Relaxed structures: Fe2Te3Se

In Fe2Te3Se, one Fe atom in 8 (next to 2 Se and 4 Te) was replaced by Mn or Ru. All runs used one cell of 24 atoms, in which the atoms and the lattice relaxed.

Fe2Te3Se (Pm), relaxed in PBEsol:
{"group": "Pm", "cell": {"a": 5.072, "b": 3.771, "c": 6.052, "beta": 91.28}, "sites": [["Fe", "1a", 0.9989, 0, 0.9995], ["Fe", "1b", 0.5142, 0.5, 0.5113], ["Se", "1b", 0.7343, 0.5, 0.865], ["Te", "1a", 0.2386, 0, 0.647], ["Te", "1a", 0.7828, 0, 0.366], ["Te", "1b", 0.2831, 0.5, 0.1393]]}

Fe2Te3Se (Pm), relaxed in r2SCAN+rVV10:
{"group": "Pm", "cell": {"a": 5.117, "b": 3.799, "c": 6.109, "beta": 91.05}, "sites": [["Fe", "1a", 0.0015, 0, 0.0003], ["Fe", "1b", 0.5134, 0.5, 0.5102], ["Se", "1b", 0.7287, 0.5, 0.8676], ["Te", "1a", 0.2344, 0, 0.6443], ["Te", "1a", 0.7865, 0, 0.3685], ["Te", "1b", 0.2874, 0.5, 0.1372]]}

Fe2Te3Se (Pm), relaxed in PBE0:
{"group": "Pm", "cell": {"a": 5.116, "b": 3.834, "c": 6.156, "beta": 90.52}, "sites": [["Fe", "1a", 0.0011, 0, 0.0003], ["Fe", "1b", 0.5134, 0.5, 0.5102], ["Se", "1b", 0.7181, 0.5, 0.8746], ["Te", "1a", 0.2274, 0, 0.6395], ["Te", "1a", 0.7937, 0, 0.3733], ["Te", "1b", 0.2982, 0.5, 0.1303]]}

Mn substituting for Fe (next to 2 Se and 4 Te) in Fe2Te3Se (Pm), 1 in 8, spin-polarized, relaxed in r2SCAN:
24
Lattice="-5.0548 0 -6.1532 5.3156 0 -6.1584 5.1852 -7.6393 -0.0026" pbc="T T T"
Te 1.756 -1.937 -11.454
Te 4.293 -3.823 -10.042
Te -0.907 0 -10.02
Fe 2.857 -5.724 -9.17
Fe 2.856 -1.915 -9.171
Te 1.389 -3.822 -8.348
Te 1.398 0 -8.343
Se 3.948 -5.724 -6.98
Se -1.237 -1.916 -6.977
Se 3.908 -1.94 -6.985
Fe 0.138 -3.814 -6.153
Fe 5.323 -3.825 -6.156
Fe 0.142 0 -6.155
Mn 5.289 0 -6.171
Te 1.625 -5.702 -5.298
Te 6.773 -5.724 -5.308
Te 1.588 -1.915 -5.305
Te 4.162 -3.816 -3.886
Te -1.024 0 -3.892
Fe 2.726 -5.725 -3.015
Fe 2.727 -1.915 -3.014
Te 1.259 -3.817 -2.192
Te 1.276 0 -2.21
Se 3.778 -5.699 -0.829

Mn substituting for Fe (next to 2 Se and 4 Te) in Fe2Te3Se (Pm), 1 in 8, spin-polarized, relaxed in PBEsol:
24
Lattice="-4.9704 0 -6.063 5.2287 0 -6.0696 5.0996 -7.5214 -0.0033" pbc="T T T"
Te 1.707 -1.889 -11.278
Te 4.208 -3.766 -9.914
Te -0.901 0 -9.908
Fe 2.814 -5.639 -9.03
Fe 2.816 -1.887 -9.031
Te 1.387 -3.764 -8.207
Te 1.39 0 -8.209
Se 3.896 -5.639 -6.892
Se -1.204 -1.883 -6.889
Se 3.875 -1.891 -6.897
Fe 0.124 -3.763 -6.068
Fe 5.224 -3.758 -6.071
Fe 0.124 0 -6.071
Mn 5.202 0 -6.084
Te 1.578 -5.632 -5.212
Te 6.653 -5.639 -5.221
Te 1.553 -1.883 -5.218
Te 4.079 -3.755 -3.848
Te -1.022 0 -3.848
Fe 2.686 -5.634 -2.965
Fe 2.685 -1.882 -2.964
Te 1.258 -3.757 -2.141
Te 1.264 0 -2.148
Se 3.745 -5.63 -0.83

Ru substituting for Fe (next to 2 Se and 4 Te) in Fe2Te3Se (Pm), 1 in 8, relaxed in r2SCAN:
24
Lattice="-5.0334 0 -6.1629 5.2773 0 -6.1552 5.1553 -7.675 0.0038" pbc="T T T"
Te 1.731 -1.961 -11.467
Te 4.258 -3.841 -10.042
Te -0.914 0 -9.992
Fe 2.828 -5.752 -9.175
Fe 2.827 -1.93 -9.175
Te 1.369 -3.84 -8.353
Te 1.386 0 -8.345
Se 3.894 -5.756 -6.969
Se 3.869 -1.965 -6.978
Se -1.261 -1.919 -6.973
Fe 5.287 -3.86 -6.153
Fe 0.131 -3.815 -6.157
Ru -5.021 0 -6.155
Fe 0.134 0 -6.156
Te 6.74 -5.758 -5.312
Te 1.609 -5.714 -5.308
Te 1.585 -1.917 -5.316
Te 4.136 -3.834 -3.883
Te -1.033 0 -3.894
Fe 2.705 -5.745 -3.016
Fe 2.706 -1.923 -3.016
Te 1.247 -3.835 -2.194
Te 1.267 0 -2.243
Se 3.747 -5.71 -0.819

Ru substituting for Fe (next to 2 Se and 4 Te) in Fe2Te3Se (Pm), 1 in 8, relaxed in PBEsol:
24
Lattice="-4.9564 0 -6.0746 5.2186 0 -6.0852 5.0875 -7.5879 -0.0053" pbc="T T T"
Te 1.711 -1.951 -11.308
Te 4.202 -3.8 -9.938
Te -0.902 0 -9.87
Fe 2.811 -5.685 -9.054
Fe 2.81 -1.912 -9.055
Te 1.386 -3.798 -8.229
Te 1.409 0 -8.222
Se 3.885 -5.692 -6.902
Se 3.854 -1.956 -6.913
Se -1.203 -1.896 -6.897
Fe 0.125 -3.768 -6.084
Fe 5.213 -3.82 -6.089
Fe 0.129 0 -6.082
Ru 5.213 0 -6.084
Te 6.64 -5.694 -5.242
Te 1.58 -5.637 -5.228
Te 1.553 -1.894 -5.237
Te 4.07 -3.788 -3.858
Te -1.036 0 -3.859
Fe 2.679 -5.676 -2.975
Fe 2.68 -1.903 -2.974
Te 1.275 0 -2.205
Te 1.255 -3.789 -2.149
Se 3.723 -5.632 -0.834

Ru substituting for Fe (next to 2 Se and 4 Te) in Fe2Te3Se (Pm), 1 in 8, relaxed in r2SCAN+rVV10:
24
Lattice="-5.0106 0 -6.138 5.2553 0 -6.132 5.1329 -7.6396 0.003" pbc="T T T"
Te 1.726 -1.954 -11.421
Te 4.24 -3.823 -10.006
Te -0.909 0 -9.953
Fe 2.818 -5.725 -9.139
Fe 2.817 -1.921 -9.139
Te 1.365 -3.822 -8.318
Te 1.382 0 -8.31
Se 3.853 -1.958 -6.954
Se 3.879 -5.73 -6.945
Se -1.254 -1.91 -6.948
Fe 0.13 -3.796 -6.134
Fe 5.263 -3.843 -6.131
Ru -5 0 -6.132
Fe 0.132 0 -6.132
Te 1.603 -5.686 -5.286
Te 6.713 -5.732 -5.29
Te 1.58 -1.907 -5.293
Te 4.118 -3.816 -3.871
Te -1.029 0 -3.882
Fe 2.695 -5.719 -3.004
Fe 2.695 -1.914 -3.004
Te 1.243 -3.817 -2.183
Te 1.263 0 -2.234
Se 3.731 -5.681 -0.819

Ru substituting for Fe (next to 2 Se and 4 Te) in Fe2Te3Se (Pm), 1 in 8, relaxed in PBE0:
24
Lattice="-5.028 0 -6.1963 5.2251 0 -6.1506 5.1265 -7.6949 0.0228" pbc="T T T"
Te 1.719 -1.95 -11.531
Te 4.229 -3.848 -10.025
Te -0.909 0 -10.002
Fe 2.779 -5.766 -9.185
Fe 2.778 -1.927 -9.186
Te 1.3 -3.847 -8.394
Te 1.311 0 -8.383
Se -1.334 -1.924 -6.958
Se 3.793 -5.771 -6.935
Se 3.782 -1.951 -6.937
Fe 5.23 -3.862 -6.15
Fe 0.103 -3.832 -6.173
Ru -5.015 0 -6.189
Fe 0.106 0 -6.172
Te 1.621 -5.745 -5.357
Te 1.613 -1.924 -5.36
Te 6.739 -5.771 -5.337
Te 4.131 -3.847 -3.852
Te -1.006 0 -3.886
Fe 2.679 -5.768 -3.012
Fe 2.681 -1.929 -3.012
Te 1.216 0 -2.264
Te 1.201 -3.848 -2.221
Se 3.683 -5.743 -0.763

Ru substituting for Fe (next to 2 Se and 4 Te) in Fe2Te3Se (Pm), 1 in 8, relaxed in HSE06:
24
Lattice="-5.0262 0 -6.1924 5.2262 0 -6.1492 5.1262 -7.6908 0.0216" pbc="T T T"
Te 1.72 -1.949 -11.524
Te 4.23 -3.846 -10.024
Te -0.908 0 -9.999
Fe 2.782 -5.763 -9.182
Fe 2.78 -1.925 -9.182
Te 1.303 -3.845 -8.389
Te 1.315 0 -8.377
Se -1.329 -1.923 -6.957
Se 3.797 -5.768 -6.936
Se 3.786 -1.95 -6.937
Fe 0.104 -3.83 -6.171
Ru -5.013 0 -6.185
Fe 0.106 0 -6.169
Fe 5.23 -3.86 -6.149
Te 1.62 -5.742 -5.353
Te 1.611 -1.923 -5.356
Te 6.737 -5.768 -5.334
Te 4.13 -3.845 -3.853
Te -1.007 0 -3.885
Fe 2.68 -5.765 -3.011
Fe 2.682 -1.928 -3.011
Te 1.218 0 -2.261
Te 1.203 -3.846 -2.218
Se 3.686 -5.741 -0.766
